Relaxed structures from a DFT study of interstitial Li in MoSi2 (P6222)

They can include metastable forms and reference structures, such as a clean host or a free molecule. Learned potentials proposed many of the starting structures, and made any amorphous part.

A periodic cell (LiMo24Si48, charge +1), relaxed in r2SCAN:
73
Lattice="0 -7.9397 -6.5772 0 -7.9397 6.5772 -9.1679 0 -6.5772" pbc="T T T"
Si -7.814 -8.653 -10.777
Si -5.693 -8.585 -8.752
Mo -5.723 -5.954 -8.765
Si -7.985 -4.63 -8.778
Mo -8.016 -9.946 -8.724
Si -8.051 -7.27 -8.742
Si -9.104 -14.353 -6.772
Si -6.853 -13.198 -6.57
Mo -4.583 -11.91 -6.566
Si -6.854 -10.612 -6.566
Si -4.584 -9.236 -6.582
Mo -6.869 -7.937 -6.572
Mo -2.285 -7.944 -6.589
Si -9.158 -6.652 -6.566
Si -4.571 -6.643 -6.58
Si -6.875 -5.272 -6.578
Mo -9.158 -3.987 -6.585
Mo -4.582 -3.971 -6.563
Si -6.861 -2.662 -6.58
Li -0.002 -7.939 -5.482
Si -5.692 -15.206 -4.396
Mo -8.023 -13.898 -4.378
Si -5.747 -12.561 -4.371
Si -7.998 -11.276 -4.395
Si -3.423 -11.256 -4.373
Mo -5.725 -9.923 -4.395
Mo -1.152 -9.916 -4.377
Si -8.036 -8.594 -4.403
Si -3.48 -8.611 -4.393
Si -5.719 -7.285 -4.387
Mo -8.026 -5.951 -4.394
Mo -3.457 -5.942 -4.375
Si -5.763 -4.614 -4.38
Si -1.151 -4.627 -4.388
Si -8.021 -3.311 -4.39
Si -3.408 -3.325 -4.382
Mo -5.716 -1.996 -4.377
Si -1.357 -7.221 -4.202
Si -3.467 -15.228 -2.195
Mo -1.168 -13.878 -2.246
Si -3.427 -12.562 -2.189
Si -5.746 -11.259 -2.189
Si -1.19 -11.251 -2.201
Mo -8.007 -9.943 -2.244
Mo -3.45 -9.927 -2.189
Si -5.707 -8.592 -2.194
Si -1.124 -8.609 -2.165
Si -8.032 -7.305 -2.229
Si -3.481 -7.296 -2.175
Mo -5.729 -5.951 -2.2
Si -7.989 -4.615 -2.211
Si -3.429 -4.615 -2.181
Si -5.745 -3.327 -2.181
Si -1.187 -3.326 -2.211
Mo -3.447 -1.991 -2.2
Mo -1.159 -5.935 -2.147
Si -0.064 -1.525 -0.195
Si -2.305 -13.219 -0.003
Mo -0.009 -11.892 -0.007
Si -2.293 -10.608 0
Si -4.595 -9.237 -0.003
Si -0.01 -9.228 0.01
Mo -6.88 -7.936 -0.012
Mo -2.296 -7.943 0.006
Si -4.583 -6.645 -0.005
Si -2.313 -5.268 0.011
Si -2.314 -2.682 0.008
Mo -1.147 -9.925 2.184
Si -3.452 -8.593 2.191
Si -1.135 -7.284 2.173
Mo -3.449 -5.952 2.183
Si -1.172 -4.601 2.183
Si -1.143 -8.575 4.349

A periodic cell (LiMo24Si48, charge -1), relaxed in r2SCAN:
73
Lattice="0 -7.9397 -6.5772 0 -7.9397 6.5772 -9.1679 0 -6.5772" pbc="T T T"
Si -7.812 -8.645 -10.775
Si -8 -4.637 -8.786
Mo -7.992 -9.946 -8.695
Si -5.694 -8.579 -8.748
Si -8.049 -7.258 -8.748
Mo -5.727 -5.95 -8.748
Si -9.103 -14.348 -6.762
Si -6.842 -13.203 -6.575
Mo -4.583 -11.909 -6.565
Si -6.846 -10.61 -6.562
Si -4.582 -9.221 -6.584
Mo -6.872 -7.927 -6.561
Mo -2.304 -7.918 -6.595
Si -9.163 -6.655 -6.568
Si -4.57 -6.639 -6.577
Si -6.88 -5.273 -6.579
Mo -9.163 -3.993 -6.592
Mo -4.582 -3.972 -6.555
Si -6.864 -2.667 -6.583
Li 0 -7.942 -5.485
Si -5.696 -15.21 -4.398
Mo -8.003 -13.869 -4.412
Si -5.752 -12.557 -4.371
Si -7.987 -11.285 -4.393
Si -3.416 -11.263 -4.375
Mo -1.175 -9.952 -4.419
Mo -5.715 -9.913 -4.405
Si -8.041 -8.587 -4.401
Si -3.475 -8.609 -4.396
Si -5.714 -7.288 -4.383
Mo -8.032 -5.952 -4.391
Mo -3.456 -5.941 -4.382
Si -5.769 -4.605 -4.381
Si -1.138 -4.631 -4.382
Si -8.035 -3.306 -4.381
Si -3.405 -3.333 -4.381
Mo -5.717 -1.998 -4.385
Si -1.357 -7.228 -4.205
Si -3.468 -15.22 -2.194
Mo -1.154 -13.88 -2.246
Si -3.423 -12.559 -2.192
Si -5.747 -11.261 -2.19
Si -1.173 -11.243 -2.209
Mo -8.019 -9.945 -2.248
Mo -3.448 -9.927 -2.173
Si -5.707 -8.601 -2.194
Si -1.124 -8.619 -2.174
Si -8.039 -7.31 -2.219
Si -3.481 -7.303 -2.173
Mo -5.726 -5.945 -2.197
Si -7.977 -4.609 -2.207
Si -3.429 -4.617 -2.179
Si -5.744 -3.325 -2.18
Si -1.199 -3.333 -2.21
Mo -3.452 -1.997 -2.196
Mo -1.183 -5.936 -2.126
Si -0.065 -1.53 -0.19
Si -2.303 -13.215 -0.008
Mo -0.003 -11.884 -0.009
Si -2.287 -10.609 -0.001
Si -4.596 -9.242 0
Si -0.006 -9.225 0.008
Mo -6.86 -7.959 -0.018
Mo -2.293 -7.949 0.013
Si -4.584 -6.659 -0.007
Si -2.321 -5.269 0.017
Si -2.325 -2.677 0
Mo -1.143 -9.923 2.185
Si -3.457 -8.59 2.195
Si -1.132 -7.289 2.176
Mo -3.462 -5.966 2.169
Si -1.182 -4.592 2.187
Si -1.135 -8.569 4.36

A periodic cell (LiMo24Si48, charge -1, atomic moments summing to 1.6 μB), relaxed in r2SCAN:
73
Lattice="0 -7.9397 -6.5772 0 -7.9397 6.5772 -9.1679 0 -6.5772" pbc="T T T"
Si -7.818 -8.643 -10.776
Si -5.693 -8.583 -8.75
Mo -5.725 -5.957 -8.758
Si -7.99 -4.624 -8.775
Mo -8.002 -9.948 -8.711
Si -8.053 -7.259 -8.743
Si -9.099 -14.339 -6.774
Si -6.849 -13.199 -6.569
Mo -9.158 -11.879 -6.571
Mo -4.583 -11.911 -6.562
Si -6.847 -10.613 -6.564
Si -4.579 -9.229 -6.583
Mo -6.874 -7.936 -6.566
Mo -2.303 -7.939 -6.586
Si -9.161 -6.658 -6.562
Si -4.569 -6.641 -6.583
Si -6.88 -5.273 -6.579
Mo -4.581 -3.97 -6.56
Si -6.865 -2.658 -6.587
Li 0 -7.941 -5.497
Si -5.695 -15.206 -4.397
Mo -8.024 -13.882 -4.39
Si -5.752 -12.559 -4.368
Si -7.993 -11.276 -4.394
Si -3.418 -11.259 -4.371
Mo -5.708 -9.921 -4.406
Mo -1.154 -9.936 -4.391
Si -8.033 -8.59 -4.401
Si -3.475 -8.611 -4.395
Si -5.712 -7.288 -4.387
Mo -8.014 -5.954 -4.395
Mo -3.454 -5.944 -4.383
Si -5.763 -4.608 -4.384
Si -1.149 -4.624 -4.384
Si -8.022 -3.314 -4.385
Si -3.408 -3.33 -4.384
Mo -5.72 -1.993 -4.382
Si -1.352 -7.232 -4.203
Mo -1.161 -13.884 -2.262
Mo -8.014 -9.933 -2.262
Si -3.464 -15.223 -2.194
Si -3.422 -12.563 -2.192
Si -5.752 -11.257 -2.192
Si -1.185 -11.255 -2.198
Mo -3.451 -9.923 -2.181
Si -5.712 -8.598 -2.194
Si -1.122 -8.619 -2.167
Si -8.046 -7.309 -2.224
Si -3.48 -7.297 -2.175
Mo -5.725 -5.945 -2.202
Si -7.987 -4.616 -2.204
Si -3.431 -4.617 -2.181
Si -5.744 -3.326 -2.182
Si -1.188 -3.326 -2.205
Mo -3.45 -1.996 -2.202
Mo -1.175 -5.934 -2.134
Si -0.071 -1.543 -0.198
Si -2.302 -13.222 -0.012
Si -2.288 -10.608 -0.001
Si -4.598 -9.238 -0.005
Si -0.006 -9.222 0.014
Mo -6.862 -7.94 -0.009
Mo -2.292 -7.943 0.012
Si -4.587 -6.652 -0.007
Si -2.32 -5.268 0.015
Mo -0.01 -4.001 0.006
Si -2.318 -2.683 0.007
Mo -1.159 -9.922 2.183
Si -3.458 -8.591 2.193
Si -1.136 -7.289 2.176
Mo -3.466 -5.957 2.174
Si -1.176 -4.602 2.185
Si -1.129 -8.571 4.354

A periodic cell (LiMo24Si48, charge -3), relaxed in r2SCAN:
73
Lattice="0 -7.9397 -6.5772 0 -7.9397 6.5772 -9.1679 0 -6.5772" pbc="T T T"
Li -9.128 -7.847 -12.152
Si -7.838 -8.628 -10.804
Si -5.673 -8.573 -8.758
Si -8.029 -7.261 -8.753
Si -7.98 -4.629 -8.782
Mo -7.985 -9.953 -8.727
Mo -5.704 -5.95 -8.742
Si -9.121 -14.199 -6.842
Si -6.838 -13.166 -6.557
Mo -4.561 -11.885 -6.569
Si -6.814 -10.59 -6.55
Si -9.149 -9.215 -6.556
Si -4.562 -9.208 -6.585
Mo -6.852 -7.937 -6.566
Mo -2.292 -7.897 -6.606
Si -9.143 -6.66 -6.568
Si -4.534 -6.631 -6.58
Si -6.853 -5.261 -6.581
Mo -9.149 -3.989 -6.584
Si -6.843 -2.654 -6.582
Mo -4.545 -3.961 -6.541
Mo -9.071 -11.797 -6.433
Si -5.703 -15.191 -4.411
Mo -7.97 -13.85 -4.389
Si -5.721 -12.551 -4.367
Si -7.935 -11.258 -4.361
Si -3.398 -11.246 -4.368
Mo -5.665 -9.89 -4.39
Mo -1.146 -9.94 -4.417
Si -8.015 -8.588 -4.391
Si -3.437 -8.6 -4.398
Si -5.693 -7.276 -4.382
Mo -7.992 -5.957 -4.412
Mo -3.425 -5.938 -4.371
Si -5.752 -4.604 -4.375
Si -1.125 -4.62 -4.358
Si -8.009 -3.323 -4.372
Si -3.389 -3.32 -4.377
Mo -5.718 -1.992 -4.376
Si -1.306 -7.243 -4.202
Mo -1.135 -13.959 -2.386
Si -3.456 -15.221 -2.215
Si -3.385 -12.564 -2.202
Si -5.719 -11.257 -2.181
Si -1.133 -11.274 -2.177
Mo -7.993 -9.953 -2.244
Mo -3.421 -9.928 -2.164
Si -5.69 -8.593 -2.192
Si -1.109 -8.636 -2.165
Si -8.06 -7.306 -2.217
Si -3.463 -7.296 -2.169
Mo -5.707 -5.94 -2.197
Si -8.04 -4.636 -2.156
Si -3.419 -4.606 -2.179
Si -5.746 -3.325 -2.173
Si -1.181 -3.324 -2.204
Mo -3.449 -1.994 -2.193
Mo -1.165 -5.932 -2.118
Si -0.042 -1.531 -0.178
Si -2.262 -13.2 -0.035
Si -2.25 -10.608 0.014
Si -4.583 -9.236 0.003
Mo -6.821 -7.96 -0.041
Mo -2.275 -7.947 0.01
Si -4.582 -6.652 -0.012
Si -2.31 -5.262 0.013
Si -2.308 -2.67 0.001
Mo -1.162 -9.895 2.216
Si -3.447 -8.58 2.195
Si -1.122 -7.319 2.155
Mo -3.494 -5.944 2.15
Si -1.185 -4.587 2.166
Si -1.106 -8.569 4.36

A periodic cell (LiMo24Si48, charge -2, atomic moments summing to 0.8 μB), relaxed in r2SCAN:
73
Lattice="0 -7.9397 -6.5772 0 -7.9397 6.5772 -9.1679 0 -6.5772" pbc="T T T"
Li -9.132 -7.845 -12.139
Si -7.837 -8.636 -10.8
Si -5.674 -8.579 -8.758
Si -7.969 -4.625 -8.776
Mo -7.992 -9.955 -8.732
Si -8.03 -7.266 -8.749
Mo -5.702 -5.949 -8.747
Si -9.109 -14.214 -6.849
Si -6.842 -13.164 -6.558
Mo -4.56 -11.884 -6.566
Si -6.817 -10.593 -6.553
Si -9.151 -9.218 -6.554
Si -4.562 -9.217 -6.584
Mo -6.851 -7.937 -6.57
Mo -2.277 -7.913 -6.599
Si -9.141 -6.656 -6.568
Si -4.535 -6.631 -6.582
Si -6.851 -5.261 -6.579
Mo -9.147 -3.983 -6.583
Si -6.843 -2.653 -6.58
Mo -9.072 -11.809 -6.437
Si -5.7 -15.194 -4.404
Mo -7.98 -13.871 -4.37
Si -5.719 -12.555 -4.368
Si -7.945 -11.253 -4.362
Si -3.402 -11.245 -4.366
Mo -5.679 -9.897 -4.385
Mo -1.138 -9.921 -4.401
Si -8.013 -8.589 -4.395
Si -3.444 -8.599 -4.396
Si -5.696 -7.274 -4.385
Mo -7.994 -5.955 -4.412
Mo -3.427 -5.94 -4.372
Si -5.749 -4.607 -4.375
Si -1.13 -4.619 -4.363
Si -8.002 -3.323 -4.376
Si -3.392 -3.319 -4.381
Mo -5.716 -1.989 -4.382
Si -1.314 -7.239 -4.197
Mo -1.142 -13.963 -2.378
Si -3.454 -15.224 -2.216
Si -3.388 -12.566 -2.2
Si -5.718 -11.255 -2.181
Si -1.14 -11.277 -2.173
Mo -7.984 -9.948 -2.24
Mo -3.423 -9.925 -2.171
Si -5.689 -8.584 -2.191
Si -1.109 -8.631 -2.16
Si -8.058 -7.303 -2.228
Si -3.464 -7.291 -2.171
Mo -5.71 -5.941 -2.201
Si -8.04 -4.637 -2.16
Si -3.42 -4.605 -2.181
Si -5.744 -3.324 -2.176
Si -1.176 -3.32 -2.205
Mo -3.446 -1.994 -2.196
Mo -1.152 -5.93 -2.128
Si -0.045 -1.52 -0.18
Si -2.257 -13.206 -0.029
Mo -4.548 -11.903 0.029
Si -2.252 -10.61 0.013
Si -4.581 -9.233 0.002
Mo -6.839 -7.936 -0.033
Mo -2.277 -7.945 0.003
Si -4.583 -6.642 -0.012
Si -2.305 -5.258 0.01
Si -2.302 -2.671 0.005
Mo -3.485 -5.939 2.149
Mo -1.162 -9.898 2.212
Si -3.445 -8.581 2.192
Si -1.13 -7.314 2.151
Si -1.178 -4.591 2.167
Si -1.109 -8.572 4.353

A periodic cell (LiMo24Si48, atomic moments summing to 0.8 μB), relaxed in r2SCAN:
73
Lattice="0 -7.9397 -6.5772 0 -7.9397 6.5772 -9.1679 0 -6.5772" pbc="T T T"
Si -7.812 -8.647 -10.777
Si -5.693 -8.582 -8.751
Mo -5.725 -5.951 -8.757
Si -7.991 -4.631 -8.781
Mo -8.006 -9.945 -8.713
Si -8.051 -7.263 -8.745
Si -9.098 -14.354 -6.769
Si -6.847 -13.201 -6.572
Mo -4.582 -11.909 -6.566
Si -6.851 -10.612 -6.565
Si -4.583 -9.229 -6.583
Mo -6.872 -7.935 -6.569
Mo -2.296 -7.932 -6.591
Si -9.16 -6.653 -6.567
Si -4.572 -6.642 -6.579
Si -6.877 -5.272 -6.579
Mo -9.16 -3.989 -6.587
Mo -4.582 -3.971 -6.559
Si -6.864 -2.664 -6.582
Li 0 -7.939 -5.482
Si -5.692 -15.207 -4.397
Mo -8.013 -13.884 -4.392
Si -5.751 -12.559 -4.371
Si -7.994 -11.281 -4.394
Si -3.419 -11.26 -4.373
Mo -5.721 -9.919 -4.4
Mo -1.161 -9.933 -4.394
Si -8.039 -8.592 -4.401
Si -3.479 -8.612 -4.395
Si -5.717 -7.288 -4.386
Mo -8.029 -5.951 -4.392
Mo -3.457 -5.942 -4.379
Si -5.766 -4.609 -4.381
Si -1.145 -4.63 -4.386
Si -8.026 -3.309 -4.387
Si -3.406 -3.329 -4.382
Mo -5.717 -1.996 -4.381
Si -1.359 -7.231 -4.202
Si -3.468 -15.224 -2.194
Mo -1.16 -13.878 -2.245
Si -3.425 -12.561 -2.189
Si -5.747 -11.259 -2.189
Si -1.184 -11.249 -2.204
Mo -8.014 -9.944 -2.245
Mo -3.451 -9.929 -2.181
Si -5.708 -8.597 -2.193
Si -1.123 -8.616 -2.168
Si -8.034 -7.308 -2.225
Si -3.482 -7.3 -2.174
Mo -5.727 -5.948 -2.199
Si -7.983 -4.612 -2.209
Si -3.43 -4.616 -2.181
Si -5.744 -3.325 -2.181
Si -1.193 -3.33 -2.21
Mo -3.449 -1.994 -2.199
Mo -1.171 -5.937 -2.137
Si -0.07 -1.525 -0.193
Si -2.303 -13.217 -0.005
Mo -0.006 -11.888 -0.009
Si -2.29 -10.609 -0.001
Si -4.595 -9.238 -0.001
Si -0.007 -9.227 0.01
Mo -6.868 -7.946 -0.014
Mo -2.294 -7.943 0.009
Si -4.583 -6.651 -0.006
Si -2.316 -5.267 0.014
Si -2.32 -2.679 0.005
Mo -1.145 -9.924 2.184
Si -3.454 -8.591 2.193
Si -1.133 -7.286 2.175
Mo -3.455 -5.958 2.176
Si -1.176 -4.597 2.185
Si -1.141 -8.572 4.353

A periodic cell (LiMo24Si48, charge +1), relaxed in r2SCAN:
73
Lattice="0 -7.9397 -6.5772 0 -7.9397 6.5772 -9.1679 0 -6.5772" pbc="T T T"
Si -8.005 -8.564 -10.993
Si -7.943 -7.288 -8.87
Mo -7.994 -9.89 -8.791
Si -5.647 -8.561 -8.784
Mo -5.694 -5.921 -8.78
Si -7.969 -4.593 -8.764
Si -8.919 -6.715 -6.777
Si -9.126 -14.545 -6.591
Si -6.857 -13.167 -6.592
Mo -9.133 -11.875 -6.576
Mo -4.585 -11.842 -6.592
Si -6.849 -10.568 -6.585
Si -9.142 -9.231 -6.576
Si -4.544 -9.209 -6.585
Mo -6.804 -7.933 -6.594
Mo -2.257 -7.904 -6.576
Si -4.532 -6.609 -6.592
Si -6.831 -5.221 -6.579
Mo -9.146 -3.924 -6.562
Si -6.835 -2.635 -6.593
Si -9.126 -1.282 -6.566
Si -5.677 -15.182 -4.395
Mo -7.989 -13.851 -4.402
Si -5.712 -12.524 -4.393
Si -7.969 -11.23 -4.384
Si -3.423 -11.199 -4.394
Mo -5.701 -9.885 -4.395
Mo -1.125 -9.844 -4.381
Si -7.975 -8.574 -4.391
Si -3.428 -8.544 -4.382
Si -5.686 -7.249 -4.394
Si -1.102 -7.232 -4.389
Mo -7.984 -5.939 -4.405
Mo -3.41 -5.92 -4.401
Si -5.718 -4.593 -4.391
Si -1.128 -4.604 -4.389
Si -7.952 -3.285 -4.396
Si -3.391 -3.274 -4.416
Mo -5.699 -1.948 -4.402
Si -3.452 -4.555 -2.286
Si -3.418 -15.183 -2.213
Mo -1.117 -13.858 -2.204
Si -3.386 -12.518 -2.205
Si -5.721 -11.225 -2.201
Mo -7.987 -9.897 -2.195
Mo -3.414 -9.884 -2.196
Si -5.678 -8.552 -2.199
Si -1.09 -8.537 -2.188
Si -8.013 -7.261 -2.205
Si -3.431 -7.245 -2.187
Mo -5.705 -5.918 -2.2
Mo -1.116 -5.918 -2.19
Si -7.979 -4.595 -2.209
Si -5.751 -3.277 -2.207
Si -1.142 -3.303 -2.189
Mo -3.407 -1.949 -2.214
Si -1.14 -11.156 -2.116
Si -2.468 -5.112 -0.186
Si -2.267 -13.172 -0.014
Mo -4.549 -11.875 -0.004
Si -2.265 -10.557 0.01
Si -4.557 -9.203 -0.016
Mo -6.843 -7.903 -0.003
Mo -2.245 -7.92 0.01
Si -4.559 -6.618 -0.004
Si -2.251 -2.6 0
Li -1.107 -5.928 1.067
Mo -1.108 -9.931 2.196
Si -3.444 -8.554 2.179
Mo -3.411 -5.896 2.166
Si -1.088 -7.477 2.37
Si -1.148 -4.363 2.362
Si -1.093 -8.628 4.464

A periodic cell (LiMo24Si48, charge +1), relaxed in r2SCAN:
73
Lattice="0 -7.9397 -6.5772 0 -7.9397 6.5772 -9.1679 0 -6.5772" pbc="T T T"
Si -8.066 -8.61 -10.94
Mo -8.024 -9.94 -8.753
Si -8.051 -7.293 -8.757
Mo -5.735 -5.963 -8.756
Si -8.006 -4.64 -8.759
Si -5.71 -8.611 -8.737
Si -9.165 -14.599 -6.562
Si -6.897 -13.214 -6.573
Si -6.864 -10.627 -6.562
Si -4.605 -9.269 -6.588
Mo -6.867 -7.952 -6.563
Mo -2.288 -7.948 -6.566
Si -9.145 -6.664 -6.573
Si -4.573 -6.655 -6.562
Si -6.877 -5.278 -6.564
Mo -4.584 -3.988 -6.563
Si -6.856 -2.68 -6.566
Mo -9.135 -3.95 -6.55
Si -3.453 -8.681 -4.459
Si -3.423 -3.253 -4.46
Mo -8.026 -13.909 -4.381
Si -5.744 -12.583 -4.388
Si -8.006 -11.272 -4.375
Si -3.422 -11.294 -4.385
Mo -5.736 -9.944 -4.383
Mo -1.15 -9.938 -4.368
Si -8.038 -8.601 -4.375
Si -5.718 -7.308 -4.369
Si -1.141 -7.292 -4.36
Mo -8.022 -5.964 -4.386
Mo -3.441 -5.965 -4.366
Si -5.737 -4.645 -4.36
Si -1.159 -4.626 -4.367
Si -7.98 -3.326 -4.367
Mo -5.731 -1.995 -4.366
Si -5.783 -15.272 -4.289
Si -3.494 -7.548 -2.37
Si -3.39 -4.394 -2.367
Si -3.462 -15.22 -2.186
Mo -1.145 -13.913 -2.179
Si -3.418 -12.596 -2.183
Si -5.761 -11.285 -2.191
Si -1.169 -11.267 -2.163
Mo -3.451 -9.991 -2.197
Mo -8.023 -9.936 -2.187
Si -5.749 -8.631 -2.18
Si -1.107 -8.605 -2.176
Si -8.042 -7.296 -2.182
Mo -5.749 -5.996 -2.172
Mo -1.131 -5.944 -2.17
Si -7.998 -4.645 -2.181
Si -5.776 -3.336 -2.179
Si -1.132 -3.306 -2.184
Mo -3.428 -1.948 -2.195
Li -3.437 -5.974 -1.12
Si -2.299 -13.221 0.016
Mo 0 -11.925 0.014
Si -2.268 -10.607 -0.011
Si -4.592 -9.288 0
Si -0.009 -9.249 0.014
Mo -6.906 -7.984 0.033
Mo -2.304 -7.966 -0.008
Mo -4.565 -3.975 -0.007
Si -2.281 -2.647 0
Si -0.016 -1.317 0.011
Si -4.766 -6.773 0.199
Si -2.112 -5.158 0.182
Mo -1.14 -9.929 2.192
Si -3.454 -8.582 2.192
Si -1.132 -7.293 2.185
Mo -3.437 -5.965 2.189
Si -1.097 -4.604 2.281
Si -1.119 -8.592 4.385

A periodic cell (LiMo24Si48, charge -1), relaxed in r2SCAN:
73
Lattice="0 -7.9397 -6.5772 0 -7.9397 6.5772 -9.1679 0 -6.5772" pbc="T T T"
Si -8.025 -8.582 -10.942
Si -5.677 -8.571 -8.787
Mo -5.746 -5.96 -8.764
Si -8.015 -4.635 -8.77
Mo -8.02 -9.925 -8.745
Si -8.05 -7.313 -8.749
Si -9.162 -14.605 -6.551
Si -4.584 -9.324 -6.601
Si -9.161 -9.244 -6.578
Mo -6.866 -7.961 -6.57
Mo -2.303 -7.963 -6.565
Si -9.161 -6.65 -6.57
Si -4.573 -6.687 -6.591
Si -6.904 -5.294 -6.602
Si -6.855 -2.678 -6.592
Si -6.878 -13.227 -6.527
Si -6.879 -10.648 -6.524
Mo -4.649 -11.965 -6.381
Si -5.598 -4.791 -4.56
Si -8.153 -3.188 -4.536
Si -5.711 -15.24 -4.386
Mo -8.036 -13.921 -4.36
Si -8.025 -11.263 -4.357
Mo -1.164 -9.928 -4.393
Si -8.03 -8.605 -4.389
Si -3.481 -8.606 -4.381
Si -5.721 -7.333 -4.363
Si -1.133 -7.311 -4.375
Mo -8.004 -5.958 -4.393
Mo -3.428 -5.976 -4.402
Si -1.175 -4.637 -4.356
Si -3.418 -3.32 -4.403
Mo -5.742 -1.978 -4.42
Si -5.774 -12.594 -4.325
Si -3.405 -11.277 -4.341
Mo -5.748 -9.929 -4.342
Li -6.805 -3.92 -3.212
Mo -3.404 -1.889 -2.328
Si -3.47 -15.233 -2.198
Mo -1.146 -13.908 -2.175
Si -3.4 -12.577 -2.19
Si -5.766 -11.27 -2.191
Si -1.152 -11.263 -2.186
Mo -8.034 -9.936 -2.178
Mo -3.426 -9.927 -2.184
Si -5.701 -8.585 -2.168
Si -1.122 -8.605 -2.177
Si -8.046 -7.33 -2.196
Si -3.459 -7.289 -2.178
Mo -5.726 -5.953 -2.174
Mo -1.165 -5.969 -2.187
Si -3.443 -4.61 -2.163
Si -1.196 -3.31 -2.206
Si -8.148 -4.797 -2.005
Si -5.479 -3.112 -1.903
Si -2.295 -13.218 0.008
Mo -4.556 -11.92 -0.038
Si -2.274 -10.62 0.003
Si -4.583 -9.238 0.004
Mo -6.876 -7.944 0.008
Mo -2.286 -7.941 0.008
Si -4.573 -6.654 0.025
Si -2.317 -5.276 0.012
Mo -0.026 -3.989 -0.024
Si -2.329 -2.684 -0.021
Si -0.023 -1.305 -0.01
Mo -0.024 -11.938 0.057
Mo -1.101 -9.936 2.163
Si -3.436 -8.571 2.167
Si -1.118 -7.303 2.192
Mo -3.401 -5.986 2.221
Si -1.153 -4.644 2.192
Si -1.113 -8.596 4.374

A periodic cell (LiMo24Si48, charge -2, atomic moments summing to 2.4 μB), relaxed in r2SCAN:
73
Lattice="0 -7.9397 -6.5772 0 -7.9397 6.5772 -9.1679 0 -6.5772" pbc="T T T"
Li -9.154 -7.92 -12.071
Si -7.801 -8.64 -10.777
Si -5.685 -8.582 -8.755
Mo -5.714 -5.954 -8.765
Si -7.971 -4.621 -8.772
Mo -7.995 -9.932 -8.699
Si -8.035 -7.26 -8.742
Si -9.07 -14.328 -6.783
Si -6.832 -13.182 -6.57
Mo -9.122 -11.876 -6.558
Mo -4.562 -11.896 -6.559
Si -6.832 -10.611 -6.56
Si -9.158 -9.217 -6.558
Si -4.567 -9.22 -6.584
Mo -6.861 -7.928 -6.563
Mo -2.293 -7.938 -6.591
Si -9.137 -6.648 -6.559
Si -4.558 -6.636 -6.589
Si -6.856 -5.256 -6.579
Mo -9.15 -3.978 -6.572
Si -6.843 -2.646 -6.591
Si -5.672 -15.204 -4.399
Mo -8.007 -13.878 -4.381
Si -5.737 -12.551 -4.37
Si -7.983 -11.269 -4.39
Si -3.399 -11.248 -4.371
Mo -5.701 -9.919 -4.402
Mo -1.13 -9.923 -4.379
Si -8.022 -8.582 -4.397
Si -3.465 -8.593 -4.395
Si -5.697 -7.283 -4.389
Mo -3.452 -5.952 -4.407
Mo -7.997 -5.947 -4.4
Si -5.742 -4.596 -4.388
Si -1.137 -4.621 -4.381
Si -7.995 -3.304 -4.383
Si -3.39 -3.326 -4.388
Mo -5.691 -1.97 -4.405
Si -1.342 -7.222 -4.193
Mo -1.143 -13.886 -2.269
Mo -7.991 -9.939 -2.254
Si -3.448 -15.22 -2.199
Si -3.4 -12.554 -2.195
Si -5.734 -11.252 -2.191
Si -1.164 -11.248 -2.187
Mo -3.423 -9.916 -2.184
Si -5.686 -8.586 -2.193
Si -1.101 -8.608 -2.159
Si -8.027 -7.301 -2.227
Si -3.45 -7.281 -2.177
Mo -5.697 -5.935 -2.2
Si -7.972 -4.608 -2.203
Si -3.413 -4.615 -2.186
Si -5.723 -3.309 -2.186
Si -1.17 -3.317 -2.208
Mo -3.443 -1.993 -2.198
Mo -1.141 -5.941 -2.117
Si -0.051 -1.521 -0.195
Si -2.285 -13.215 -0.019
Mo -4.556 -11.901 0.004
Si -2.27 -10.608 0.004
Si -4.569 -9.228 -0.008
Mo -6.836 -7.922 -0.011
Mo -2.267 -7.931 0.017
Si -4.564 -6.641 -0.007
Si -2.295 -5.252 0.017
Si -2.298 -2.67 0.006
Mo -1.144 -9.91 2.184
Si -3.439 -8.578 2.192
Si -1.115 -7.283 2.179
Mo -3.447 -5.938 2.17
Si -1.155 -4.588 2.189
Si -1.115 -8.564 4.353
